Crystal record: B6N3Sb2P (P31m)

B6N3Sb2P was modelled from B2NAs (P3m1; itself made from BAs by substitution) by replacing As by P, then replacing 66.7% of the P by Sb in an ordered pattern.

How was it computed?
The DFT code relaxed the cell in PBE, with the DFT code's soft PAW datasets, plane waves to 420 eV, Gaussian smearing of 0.1 eV. A copy was also relaxed with the machine-learned potential PET-OMAD-S.

Computing times, on virtual CPUs of a shared Intel Xeon (Granite Rapids) server
Method | k-points | One run
PBE | 7×8×8 | 1.8 min on 1 CPU
r2SCAN+SOC | 7×8×8 | 2.5 min on 6 CPUs
PET-OMAD-S | n/a | under 1 s on 1 CPU
One run is the wall time to compute the 12-atom cell from scratch, at fixed geometry with those k-points, plus any analysis of its bands, orbitals and charges, which differs between methods.

A machine-learned potential finds that this structure, once disturbed, distorts and gains at least 459 meV per atom. The density of states is a broadened average over interpolated bands, and can be 20% or more from the value at the Fermi level itself. The formation energy's elemental references include orthorhombic P.

Where are the atoms?
The crystal is trigonal, P31m (No. 157), with a = 5.385 Å, c = 5.225 Å. Its sites are B 3c (0, 0.6962, 0.685), 2b (1/3, 2/3, 0.069), 1a (0, 0, 0.101); N 3c (0, 0.6777, 0.986); Sb 2b (1/3, 2/3, 0.490); P 1a (0, 0, 0.517).

What does the calculation predict?
Property | Method and value
Formation energy (eV/atom) | PBE gives 0.515, PET-OMAD-S gives 0.351
Volume per atom (Å³) | PBE gives 10.94, PET-OMAD-S gives 10.59
Density of states within 0.4 eV of E_F (states/eV per atom) | PBE gives 0.15

It has no band gap in PBE.

What is known of its stability?
At 0 K, PBE finds it unstable, with imaginary vibration at the zone centre (down to 337i cm⁻¹). In PBE it is unstable against its elements.